PdCuGa (I4mm)

The starting structure is a calculated one from the Alexandria database (agm003155401).

Structure relaxed by r2SCAN in the program VASP. Also run on that structure: LDA (GPAW). Relaxed separately: PBEsol (VASP) and the machine-learned potential PET-MAD-S 1.6.

Computing times, on virtual CPUs of a shared Intel Xeon server
Method | k-points | One run
r2SCAN (VASP) | 12×12×12 | not given
r2SCAN (GPAW) | 12×12×12 | 2.4 min on 8 CPUs
PBEsol (VASP) | 12×12×12 | not given
LDA (GPAW) | 12×12×12 | 2.2 min on 2 CPUs
PET-MAD-S 1.6 | n/a | under 1 s on 1 CPU
One run is the wall time to compute the 3-atom cell from scratch, at fixed geometry with those k-points, plus any analysis of its bands, orbitals and charges, which differs between methods.

The Fermi velocity is from interpolated bands, which at times puts it 10 to 20% too low. The density of states is a broadened average over interpolated bands, and can be 20% or more from the value at the Fermi level itself.

The crystal is tetragonal (I4mm). Its primitive cell in POSCAR format:
PdCuGa
1.0
0 -3.0847 0
-3.0847 0 0
1.5423 -1.5423 -4.2761
Cu Ga Pd
1 1 1
Direct
0.3197 0.6803 0.3606
0.6664 0.3336 0.6673
0.9996 0.0004 0.0007

Property | r2SCAN | PBEsol | PET-MAD-S 1.6 | LDA
Formation energy (eV/atom) | −0.344 | −0.361 | −0.359 | n/a
Volume per atom (Å³) | 13.56 | 13.37 | 13.55 | n/a
Density of states at E_F (states/eV per atom) | 0.32 | 0.34 | n/a | 0.35
Highest phonon at Γ (cm⁻¹) | n/a | 201 | 199 | n/a
Mean Fermi velocity (10⁵ m/s) | 9.7 | 9.1 | n/a | 8.9

It has no band gap in r2SCAN.

At 0 K, PBEsol finds almost no stiffness against one strain.